Computed properties of Zr3Pd2Si4 (C2/m)

The starting structure is a calculated one from the Alexandria database (agm005647065).

We optimised the atoms and lattice with plane-wave r2SCAN in VASP, keeping the symmetry. For comparison we relaxed it with the machine-learned potential PET-OMat-S and r2SCAN-L (VASP).

Computing times, on virtual CPUs of a shared Intel Xeon server
Method | k-points | One run
r2SCAN (VASP) | 8×8×4 | not given
r2SCAN (GPAW) | 8×8×4 | 5.4 min on 8 CPUs
r2SCAN-L (VASP) | 8×8×4 | not given
PET-OMat-S | n/a | under 1 s on 1 CPU
One run is the wall time to compute the 9-atom cell from scratch, at fixed geometry with those k-points, plus any analysis of its bands, orbitals and charges, which differs between methods.

r2SCAN-L is an orbital-free form of r2SCAN, which takes the density's Laplacian in place of the kinetic energy density. The density of states is a broadened average over interpolated bands, and can be 20% or more from the value at the Fermi level itself.

The crystal is monoclinic (C2/m). Its primitive cell in JSON:
{"lattice_angstrom": [[5.0943, -1.9867, 0.0092], [5.0943, 1.9867, 0.0092], [-2.7479, 0.0, 7.3972]], "species": ["Si", "Si", "Si", "Si", "Zr", "Zr", "Zr", "Pd", "Pd"], "fractional": [[0.0827, 0.0827, 0.4198], [0.9173, 0.9173, 0.5802], [0.2791, 0.2791, 0.937], [0.7209, 0.7209, 0.063], [0.0, 0.0, 0.0], [0.3752, 0.3752, 0.3024], [0.6248, 0.6248, 0.6976], [0.3284, 0.3284, 0.6676], [0.6716, 0.6716, 0.3324]]}

At 0 K, PET-OMat-S finds no imaginary vibration in a supercell of 72 atoms.

Formation energy (eV/atom): r2SCAN gives −0.872, PET-OMat-S gives −0.842, r2SCAN-L gives −0.752
Volume per atom (Å³): r2SCAN gives 16.65, PET-OMat-S gives 16.87, r2SCAN-L gives 16.74
Bulk modulus (GPa): PET-OMat-S gives 150
Density of states at E_F (states/eV per atom): r2SCAN gives 0.36, r2SCAN-L gives 0.40

It has no band gap in r2SCAN, and the states at the Fermi level are mainly Zr d and Pd d.